Crystal record: BaAg2SiS3Se (Cmm2)

BaAg2SiS3Se was built from BaAg2SiS3Se (Cm) by rearranging the S and Se atoms into a pattern of space group Cmm2.

Our DFT code relaxed the cell in HSE06, with our DFT code's soft PAW datasets, plane waves to 420 eV, Gaussian smearing of 0.02 eV. A copy was also relaxed with r2SCAN (our DFT code) and the machine-learned potential MACE-MPA-0.

Computing times, on virtual CPUs of a shared AMD EPYC server
Method | k-points | One run
HSE06 (our DFT code) | 4×4×3 | 86 s on 4 CPUs
r2SCAN (our DFT code) | 4×4×3 | 1.7 min on 1 CPU
mBEEF (VASP) | 4×4×3 | not given
HISS (our DFT code) | 2×2×2 | 87 s on 1 CPU
MACE-MPA-0 | n/a | under 1 s on 1 CPU
One run is the wall time to compute the 16-atom cell from scratch, at fixed geometry with those k-points, plus any analysis of its bands, orbitals and charges, which differs between methods.

The formation energy's elemental references include the S8 molecule.

The crystal is orthorhombic (Cmm2). Its primitive cell in extended XYZ format, in Å:
16
Lattice="0.0671 -4.8419 4.8405 0.0663 4.9039 4.7777 -8.2228 0 0.1141" pbc="T T T"
Si -2.062 0.016 2.513
Si -5.966 0.047 7.377
S -3.224 0.027 4.289
S -7.145 0.058 9.148
S -4.759 1.811 7.349
S -4.759 -1.717 7.372
S -3.273 0.005 0.771
S -7.193 0.036 5.64
Se -0.738 1.859 2.483
Se -0.738 -1.827 2.507
Ag -4.038 2.468 4.93
Ag -7.927 -2.405 5.015
Ag -4.038 -2.405 4.961
Ag -7.928 2.468 4.984
Ba -6.034 0.016 2.568
Ba -1.928 0.047 7.321

Property | Method and value
Band gap (eV) | HSE06 gives 1.82, r2SCAN gives 1.18
Formation energy (eV/atom) | HSE06 gives −1.012, r2SCAN gives −1.044, MACE-MPA-0 gives −0.865
Volume per atom (Å³) | HSE06 gives 24.09, r2SCAN gives 23.87, MACE-MPA-0 gives 24.29
Harmonic-mean electron mass (m_e) | r2SCAN gives 0.240

In HSE06 the gap is direct in this ordered cell. PBEsol in our DFT code disagrees on the band gap, giving 0.62 eV. WC in the program GPAW disagrees on the band gap, giving 0.63 eV.

At 0 K, PBEsol in our DFT code finds a vibration that is very soft or unstable.